Relaxed structures: Y2Ir2Cu

In Y2Ir2Cu, every Ir atom was replaced by Co, Ni or Rh. Each began in the structure of Y2Ir2Cu, and the atoms and the lattice relaxed within its symmetry.

Y2Ir2Cu (Immm), relaxed in PBEsol:
{"group": "Immm", "cell": {"a": 4.165, "b": 5.606, "c": 8.153}, "sites": [["Cu", "2b", 0, 0.5, 0.5], ["Ir", "4g", 0, 0.2692, 0], ["Y", "4i", 0, 0, 0.2949]]}

Y2Ir2Cu (Immm), relaxed in HSEsol:
{"group": "Immm", "cell": {"a": 4.153, "b": 5.673, "c": 8.06}, "sites": [["Cu", "2b", 0, 0.5, 0.5], ["Ir", "4g", 0, 0.2712, 0], ["Y", "4i", 0, 0, 0.2941]]}

Y2Co2Cu (Immm), spin-polarized, relaxed in HSEsol (doubtful):
{"group": "Immm", "cell": {"a": 4.177, "b": 5.436, "c": 8.107}, "sites": [["Co", "4g", 0, 0.2944, 0], ["Cu", "2b", 0, 0.5, 0.5], ["Y", "4i", 0, 0, 0.2885]]}

Y2Ni2Cu (Immm), relaxed in r2SCAN:
{"group": "Immm", "cell": {"a": 4.141, "b": 5.293, "c": 8.1}, "sites": [["Cu", "2b", 0, 0.5, 0.5], ["Ni", "4g", 0, 0.2682, 0], ["Y", "4i", 0, 0, 0.2969]]}

Y2Ni2Cu (Immm), relaxed in HSE06:
{"group": "Immm", "cell": {"a": 4.127, "b": 5.477, "c": 7.983}, "sites": [["Cu", "2b", 0, 0.5, 0.5], ["Ni", "4g", 0, 0.2744, 0], ["Y", "4i", 0, 0, 0.2931]]}

Y2Ni2Cu (Immm), relaxed in HSEsol:
{"group": "Immm", "cell": {"a": 4.115, "b": 5.348, "c": 7.893}, "sites": [["Cu", "2b", 0, 0.5, 0.5], ["Ni", "4g", 0, 0.2708, 0], ["Y", "4i", 0, 0, 0.2943]]}

Y2Rh2Cu (Immm), relaxed in r2SCAN:
{"group": "Immm", "cell": {"a": 4.123, "b": 5.791, "c": 8.066}, "sites": [["Cu", "2b", 0, 0.5, 0.5], ["Rh", "4g", 0, 0.2633, 0], ["Y", "4i", 0, 0, 0.2955]]}

Y2Rh2Cu (Immm), relaxed in HSE06:
{"group": "Immm", "cell": {"a": 4.106, "b": 5.878, "c": 8.0}, "sites": [["Cu", "2b", 0, 0.5, 0.5], ["Rh", "4g", 0, 0.2665, 0], ["Y", "4i", 0, 0, 0.294]]}

Y2Rh2Cu (Immm), relaxed in HSEsol:
{"group": "Immm", "cell": {"a": 4.07, "b": 5.804, "c": 7.931}, "sites": [["Cu", "2b", 0, 0.5, 0.5], ["Rh", "4g", 0, 0.2653, 0], ["Y", "4i", 0, 0, 0.2944]]}

Y2Co2Cu (Immm), held on the lattice of Y2Ir2Cu, spin-polarized, relaxed in PBEsol:
{"group": "Immm", "cell": {"a": 4.165, "b": 5.606, "c": 8.153}, "sites": [["Co", "4g", 0, 0.295, 0], ["Cu", "2b", 0, 0.5, 0.5], ["Y", "4i", 0, 0, 0.2898]]}

Y2Co2Cu (Immm), held on the lattice of Y2Ir2Cu, spin-polarized, relaxed in r2SCAN (doubtful):
{"group": "Immm", "cell": {"a": 4.191, "b": 5.675, "c": 8.199}, "sites": [["Co", "4g", 0, 0.3012, 0], ["Cu", "2b", 0, 0.5, 0.5], ["Y", "4i", 0, 0, 0.2913]]}

Y2Co2Cu (Immm), held on the lattice of Y2Ir2Cu, spin-polarized, relaxed in HSE06 (doubtful):
{"group": "Immm", "cell": {"a": 4.2, "b": 5.723, "c": 8.123}, "sites": [["Co", "4g", 0, 0.3015, 0], ["Cu", "2b", 0, 0.5, 0.5], ["Y", "4i", 0, 0, 0.2858]]}

Y2Co2Cu (Immm), held on the lattice of Y2Ir2Cu, spin-polarized, relaxed in HSEsol (doubtful):
{"group": "Immm", "cell": {"a": 4.155, "b": 5.67, "c": 8.061}, "sites": [["Co", "4g", 0, 0.3022, 0], ["Cu", "2b", 0, 0.5, 0.5], ["Y", "4i", 0, 0, 0.2837]]}
